Relaxed structures: ZnCd5Te6

Biaxial strain was applied to ZnCd5Te6 in the (0001) plane. Positive strain is tensile. The atoms and the rest of the lattice relaxed, so that the only stress is the imposed one.

ZnCd5Te6 (P31m), relaxed in r2SCAN (VASP):
{"group": "P31m", "cell": {"a": 7.927, "c": 7.511}, "sites": [["Cd", "2b", "1/3", "2/3", 0.4997], ["Cd", "3c", 0, 0.3271, 0.0018], ["Te", "1a", 0, 0, 0.8523], ["Te", "2b", "1/3", "2/3", 0.878], ["Te", "3c", 0, 0.3168, 0.3798], ["Zn", "1a", 0, 0, 0.4975]]}

ZnCd5Te6 (P31m), relaxed in WC (SIESTA):
{"group": "P31m", "cell": {"a": 7.844, "c": 7.361}, "sites": [["Cd", "2b", "1/3", "2/3", 0.4976], ["Cd", "3c", 0, 0.3277, 0.0007], ["Te", "1a", 0, 0, 0.8549], ["Te", "2b", "1/3", "2/3", 0.8786], ["Te", "3c", 0, 0.3176, 0.3811], ["Zn", "1a", 0, 0, 0.4973]]}

ZnCd5Te6 (P31m), -2% biaxial strain in the (0001) plane, relaxed in r2SCAN (VASP):
{"group": "P31m", "cell": {"a": 7.766, "c": 7.625}, "sites": [["Cd", "2b", "1/3", "2/3", 0.5036], ["Cd", "3c", 0, 0.3262, 0.0055], ["Te", "1a", 0, 0, 0.8479], ["Te", "2b", "1/3", "2/3", 0.8745], ["Te", "3c", 0, 0.3169, 0.3765], ["Zn", "1a", 0, 0, 0.4998]]}

ZnCd5Te6 (P31m), -2% biaxial strain in the (0001) plane, relaxed in PBEsol (ABINIT):
{"group": "P31m", "cell": {"a": 7.695, "c": 7.561}, "sites": [["Cd", "2b", "1/3", "2/3", 0.5035], ["Cd", "3c", 0, 0.3265, 0.0057], ["Te", "1a", 0, 0, 0.8487], ["Te", "2b", "1/3", "2/3", 0.8742], ["Te", "3c", 0, 0.3175, 0.3762], ["Zn", "1a", 0, 0, 0.5]]}

ZnCd5Te6 (P31m), -2% biaxial strain in the (0001) plane, relaxed in WC (SIESTA):
{"group": "P31m", "cell": {"a": 7.688, "c": 7.493}, "sites": [["Cd", "2b", "1/3", "2/3", 0.5023], ["Cd", "3c", 0, 0.3267, 0.0048], ["Te", "1a", 0, 0, 0.8496], ["Te", "2b", "1/3", "2/3", 0.875], ["Te", "3c", 0, 0.3178, 0.3772], ["Zn", "1a", 0, 0, 0.4995]]}

ZnCd5Te6 (P31m), -1% biaxial strain in the (0001) plane, relaxed in r2SCAN (VASP):
{"group": "P31m", "cell": {"a": 7.846, "c": 7.569}, "sites": [["Cd", "2b", "1/3", "2/3", 0.501], ["Cd", "3c", 0, 0.327, 0.0037], ["Te", "1a", 0, 0, 0.8509], ["Te", "2b", "1/3", "2/3", 0.8758], ["Te", "3c", 0, 0.3166, 0.3781], ["Zn", "1a", 0, 0, 0.5001]]}

ZnCd5Te6 (P31m), -1% biaxial strain in the (0001) plane, relaxed in PBEsol (ABINIT):
{"group": "P31m", "cell": {"a": 7.774, "c": 7.501}, "sites": [["Cd", "2b", "1/3", "2/3", 0.5012], ["Cd", "3c", 0, 0.3271, 0.0038], ["Te", "1a", 0, 0, 0.8514], ["Te", "2b", "1/3", "2/3", 0.8757], ["Te", "3c", 0, 0.3173, 0.378], ["Zn", "1a", 0, 0, 0.4995]]}

ZnCd5Te6 (P31m), -1% biaxial strain in the (0001) plane, relaxed in WC (SIESTA):
{"group": "P31m", "cell": {"a": 7.766, "c": 7.426}, "sites": [["Cd", "2b", "1/3", "2/3", 0.4995], ["Cd", "3c", 0, 0.3275, 0.0028], ["Te", "1a", 0, 0, 0.8529], ["Te", "2b", "1/3", "2/3", 0.8764], ["Te", "3c", 0, 0.3174, 0.3792], ["Zn", "1a", 0, 0, 0.4992]]}

ZnCd5Te6 (P31m), +1% biaxial strain in the (0001) plane, relaxed in r2SCAN (VASP):
{"group": "P31m", "cell": {"a": 8.004, "c": 7.46}, "sites": [["Cd", "2b", "1/3", "2/3", 0.4978], ["Cd", "3c", 0, 0.3275, 0], ["Te", "1a", 0, 0, 0.8546], ["Te", "2b", "1/3", "2/3", 0.8794], ["Te", "3c", 0, 0.3166, 0.3813], ["Zn", "1a", 0, 0, 0.4971]]}

ZnCd5Te6 (P31m), +1% biaxial strain in the (0001) plane, relaxed in PBEsol (ABINIT):
{"group": "P31m", "cell": {"a": 7.931, "c": 7.388}, "sites": [["Cd", "2b", "1/3", "2/3", 0.4976], ["Cd", "3c", 0, 0.3278, 0], ["Te", "1a", 0, 0, 0.8555], ["Te", "2b", "1/3", "2/3", 0.8792], ["Te", "3c", 0, 0.3173, 0.3813], ["Zn", "1a", 0, 0, 0.4971]]}

ZnCd5Te6 (P31m), +1% biaxial strain in the (0001) plane, relaxed in WC (SIESTA):
{"group": "P31m", "cell": {"a": 7.923, "c": 7.297}, "sites": [["Cd", "2b", "1/3", "2/3", 0.4956], ["Cd", "3c", 0, 0.328, 0.9986], ["Te", "1a", 0, 0, 0.8571], ["Te", "2b", "1/3", "2/3", 0.8807], ["Te", "3c", 0, 0.3176, 0.383], ["Zn", "1a", 0, 0, 0.4957]]}

ZnCd5Te6 (P31m), +2% biaxial strain in the (0001) plane, relaxed in r2SCAN (VASP):
{"group": "P31m", "cell": {"a": 8.083, "c": 7.408}, "sites": [["Cd", "2b", "1/3", "2/3", 0.4959], ["Cd", "3c", 0, 0.3279, 0.9983], ["Te", "1a", 0, 0, 0.8567], ["Te", "2b", "1/3", "2/3", 0.8808], ["Te", "3c", 0, 0.3165, 0.3827], ["Zn", "1a", 0, 0, 0.4967]]}

ZnCd5Te6 (P31m), +2% biaxial strain in the (0001) plane, relaxed in PBEsol (ABINIT):
{"group": "P31m", "cell": {"a": 8.009, "c": 7.335}, "sites": [["Cd", "2b", "1/3", "2/3", 0.4957], ["Cd", "3c", 0, 0.3282, 0.9982], ["Te", "1a", 0, 0, 0.8577], ["Te", "2b", "1/3", "2/3", 0.8807], ["Te", "3c", 0, 0.3173, 0.3828], ["Zn", "1a", 0, 0, 0.4964]]}

ZnCd5Te6 (P31m), +2% biaxial strain in the (0001) plane, relaxed in WC (SIESTA):
{"group": "P31m", "cell": {"a": 8.002, "c": 7.233}, "sites": [["Cd", "2b", "1/3", "2/3", 0.4934], ["Cd", "3c", 0, 0.3285, 0.9965], ["Te", "1a", 0, 0, 0.8598], ["Te", "2b", "1/3", "2/3", 0.8825], ["Te", "3c", 0, 0.3175, 0.3848], ["Zn", "1a", 0, 0, 0.4948]]}

ZnCd5Te6 (P31m), +2% biaxial strain in the (0001) plane, other dimensions held, relaxed in r2SCAN (VASP):
{"group": "P31m", "cell": {"a": 8.083, "c": 7.514}, "sites": [["Cd", "2b", "1/3", "2/3", 0.4979], ["Cd", "3c", 0, 0.3276, 0.9996], ["Te", "1a", 0, 0, 0.8551], ["Te", "2b", "1/3", "2/3", 0.8796], ["Te", "3c", 0, 0.3167, 0.3813], ["Zn", "1a", 0, 0, 0.4971]]}

ZnCd5Te6 (P31m), +2% biaxial strain in the (0001) plane, other dimensions held, relaxed in PBEsol (ABINIT):
{"group": "P31m", "cell": {"a": 8.009, "c": 7.444}, "sites": [["Cd", "2b", "1/3", "2/3", 0.498], ["Cd", "3c", 0, 0.3278, 0.9996], ["Te", "1a", 0, 0, 0.8557], ["Te", "2b", "1/3", "2/3", 0.8796], ["Te", "3c", 0, 0.3175, 0.3813], ["Zn", "1a", 0, 0, 0.4964]]}

ZnCd5Te6 (P31m), +2% biaxial strain in the (0001) plane, other dimensions held, relaxed in WC (SIESTA):
{"group": "P31m", "cell": {"a": 8.002, "c": 7.359}, "sites": [["Cd", "2b", "1/3", "2/3", 0.4955], ["Cd", "3c", 0, 0.3284, 0.9983], ["Te", "1a", 0, 0, 0.8583], ["Te", "2b", "1/3", "2/3", 0.8803], ["Te", "3c", 0, 0.3175, 0.3828], ["Zn", "1a", 0, 0, 0.4967]]}
